Crystal record: GdTlO2 (Pnma)

The starting structure is that of LiGdO2 (Pnma), with Li replaced by Tl.

VASP relaxed the atoms and the lattice in PBE+U, with PBE PAW potentials (O, Gd, Tl_d), a 520 eV cutoff, Gaussian smearing of 0.05 eV, U = 6 eV on Gd f and 2×7×3 k-points along the computed cell's own vectors. The spins are collinear and spin–orbit coupling is left out, so no moment has an orbital part. An atom's moment is the part within a sphere round it, so the atoms' moments needn't add up to the cell's. In a test, a search of spin orders like the one below ended with antiparallel spins for three in four known antiferromagnets, and with parallel ones for seven in eight ferromagnets.

Computing times, on virtual CPUs of a shared server
Method | k-points | Work | Runs | Total CPU time
PBE+U (VASP) | 2×7×3 | 1 cell of 16 atoms, relaxed | 7 | 5.9 h
A total includes any relaxation, mostly from another method's geometry, and further runs for band edges, spin states, other properties or references, whose cells and meshes can differ.

A machine-learned potential finds that the relaxed structure, once disturbed, distorts and gains about 120 meV per atom or more. The atoms moved far, or the cell changed much in shape, as it relaxed. So its bonds may not be those of the starting structure. The PBE+U formation energy is against the pure elements, each relaxed by the same method. It includes the fitted corrections of Wang et al. (2021) that the Materials Project uses: −0.687 eV for each O. In a test on known compounds, such values lay typically 0.05 eV per atom from measured enthalpies, and over 0.18 in one case of ten. It doesn't show whether the crystal is stable against other compounds.

The crystal is orthorhombic (Pnma). Its 16-atom cell in POSCAR format:
GdTlO2
1.0
12.0933 0 0
0 3.5338 0
0 0 6.8599
O Gd Tl
8 4 4
Direct
0.9844 0.25 0.1647
0.4844 0.25 0.3353
0.0156 0.75 0.8353
0.5156 0.75 0.6647
0.7797 0.25 0.9006
0.2203 0.75 0.0994
0.7203 0.75 0.4006
0.2797 0.25 0.5994
0.6262 0.25 0.5508
0.3738 0.75 0.4492
0.8738 0.75 0.0508
0.1262 0.25 0.9492
0.1028 0.75 0.4044
0.3972 0.25 0.9044
0.6028 0.75 0.0956
0.8972 0.25 0.5956

Spin moments in μB, in the same order of atoms:
PBE+U: 0.00 0.00 0.00 0.00 0.02 −0.02 −0.02 0.02 6.84 −6.84 −6.84 6.84 0.00 0.00 0.00 0.00

Property | Method and value
Net spin moment of the 16-atom cell | PBE+U gives 0.00 μB
Formation energy | PBE+U gives −2.504 eV/atom
Volume | PBE+U gives 18.32 Å³ per atom

In PBE+U the state given has antiparallel spins that cancel, and a gap at the computed k-points. Its spins started with sizes of 7 μB on Gd. The crystal was first relaxed from a start with parallel spins, and two other patterns of signs were then tried at that geometry. The lower lay 1 meV per atom of Gd below the first state, so it was relaxed in its turn and is the one given. The first had parallel spins, with a net moment of 28.00 μB for this cell. So small a difference leaves the true order open. The relaxation kept the symmetry of the atoms and their starting spins. Any distortions of under 0.02 Å were then averaged out.